Relaxed structures: Ni4Zn

Films of Ni4Zn with (110) faces were cut to different thicknesses. Each has the bulk's composition, and bare surfaces. Indices refer to the conventional cell of the ordered crystal (I4/m). On the cubic axes of the simpler crystal in which Ni and Zn aren't told apart, (110) is of the type {210}. The in-plane lattice was held at the bulk's, and all atoms relaxed.

Ni4Zn (I4/m), spin-polarized, relaxed in PBEsol:
{"group": "I4/m", "cell": {"a": 5.538, "c": 3.51}, "sites": [["Ni", "8h", 0.0996, 0.6968, 0.5], ["Zn", "2a", 0, 0, 0]]}

The (110) surface of Ni4Zn (I4/m), 3.9 Å film, spin-polarized, relaxed in PBEsol:
5
Lattice="4.2911 0 0 -1.4352 3.2027 0 0 0 16.1544" pbc="T T F"
Ni 0.744 0.333 6.634
Ni 1.414 2.556 7.3
Zn -0.718 1.601 8.077
Ni 1.442 0.646 8.854
Ni 2.112 2.869 9.52

The (110) surface of Ni4Zn (I4/m), 3.9 Å film, spin-polarized, relaxed in r2SCAN:
5
Lattice="4.3112 0.0016 0 -1.4407 3.2151 0 0 0 16.1544" pbc="T T F"
Ni 0.753 0.337 6.63
Ni 1.42 2.566 7.308
Zn -0.72 1.608 8.077
Ni 1.451 0.65 8.847
Ni 2.118 2.879 9.525

The (110) surface of Ni4Zn (I4/m), 7.8 Å film, spin-polarized, relaxed in PBEsol:
10
Lattice="4.2911 0 0 -1.4352 3.2027 0 0 0 20.0704" pbc="T T F"
Ni 0.767 0.344 6.645
Ni 1.42 2.559 7.299
Zn 3.545 1.589 8.029
Ni 1.444 0.647 8.881
Ni 2.139 2.881 9.661
Ni 0 1.923 10.409
Ni 2.129 0.954 11.189
Zn 0.029 0.013 12.041
Ni 0.718 2.245 12.771
Ni 2.807 1.258 13.426

The (110) surface of Ni4Zn (I4/m), 7.8 Å film, spin-polarized, relaxed in r2SCAN (doubtful):
10
Lattice="4.3112 0.0016 0 -1.4407 3.2151 0 0 0 20.0704" pbc="T T F"
Ni 0.773 0.346 6.619
Ni 1.422 2.568 7.287
Zn 3.553 1.592 8.013
Ni 1.446 0.648 8.859
Ni 2.14 2.889 9.665
Ni 0.01 1.935 10.405
Ni 2.145 0.961 11.211
Zn 0.037 0.017 12.058
Ni 0.728 2.257 12.784
Ni 2.818 1.263 13.451

The (110) surface of Ni4Zn (I4/m), 11.7 Å film, spin-polarized, relaxed in PBEsol:
15
Lattice="4.2911 0 0 -1.4352 3.2027 0 0 0 23.9863" pbc="T T F"
Ni 0.769 0.345 6.641
Ni 1.417 2.558 7.301
Zn 3.542 1.587 8.025
Ni 1.441 0.646 8.878
Ni 2.138 2.881 9.657
Ni 0.009 1.927 10.41
Ni 2.132 0.955 11.193
Zn 0 0 11.993
Ni 0.724 2.247 12.793
Ni 2.847 1.276 13.576
Ni 0.718 0.322 14.329
Ni 1.415 2.557 15.109
Zn -0.686 1.615 15.961
Ni 1.439 0.645 16.685
Ni 2.087 2.858 17.345

The (110) surface of Ni4Zn (I4/m), 11.7 Å film, spin-polarized, relaxed in r2SCAN (doubtful):
15
Lattice="4.3112 0.0016 0 -1.4407 3.2151 0 0 0 23.9863" pbc="T T F"
Ni 0.778 0.348 6.62
Ni 1.427 2.57 7.277
Zn 3.558 1.594 8.006
Ni 1.449 0.649 8.855
Ni 2.143 2.891 9.646
Ni 0.017 1.938 10.397
Ni 2.145 0.961 11.188
Zn 0 0 11.993
Ni 0.726 2.256 12.798
Ni 2.854 1.279 13.589
Ni 0.727 0.326 14.34
Ni 1.422 2.567 15.131
Zn -0.687 1.622 15.981
Ni 1.443 0.647 16.709
Ni 2.093 2.868 17.366
